Computed properties of Al3V3P8 (R3)

Al3V3P8 was derived from Al3V3N8 (R3; itself made from Ge3N4 by substitution) by replacing N by P.

How was it computed?
We optimised the atoms and lattice with plane-wave PBEsol in VASP, keeping the symmetry. We then ran LAK (VASP) on the result. For comparison we relaxed it with the machine-learned potential PET-OMat-S.

Computing times, on virtual CPUs of a shared server
Method | k-points | One run
PBEsol (VASP) | 5×5×5 | 3.6 min on 6 CPUs
LAK (VASP) | 5×5×5 | 11 min on 6 CPUs
PET-OMat-S | n/a | under 1 s on 1 CPU
One run is the wall time to compute the 14-atom cell from scratch, at fixed geometry with those k-points, plus any analysis of its bands, orbitals and charges, which differs between methods.

An atom moved by 1.0 Å as the cell relaxed, so its bonds may not be those that it was built with. The formation energy's elemental references include orthorhombic P. The spins were started parallel, and another order may lie lower.

What does the calculation predict?
Method | Formation energy (eV/atom) | Spin moment per atom (μB) | Volume per atom (Å³) | Bulk modulus (GPa)
PBEsol | −0.054 | 0.57 | 21.07 | n/a
PET-OMat-S | −0.130 | n/a | 22.10 | 56
LAK | n/a | 0.57 | n/a | n/a

It has no band gap in PBEsol, and the states at the Fermi level are mainly V d.

What is known of its stability?
At 0 K, PET-OMat-S finds no imaginary vibration at the zone centre.

Where are the atoms?
The crystal is trigonal (R3). Its primitive cell in extended XYZ format, in Å:
14
Lattice="-5.7392 -3.3135 -2.5852 0 6.6271 -2.5852 5.7392 -3.3135 -2.5852" pbc="T T T"
P 0 0 -7.318
P -2.822 -1.544 -1.313
P 0.849 -2.298 -2.301
P 1.566 1.884 -2.301
P 2.748 -1.672 -1.313
P 0 0 -5.126
P 0.074 3.215 -1.313
P -2.414 0.414 -2.301
Al -3.665 -2.868 -3.098
Al 4.316 -1.74 -3.098
Al -0.651 4.608 -3.098
V 1.324 1.958 -4.651
V 1.034 -2.126 -4.651
V -2.358 0.167 -4.651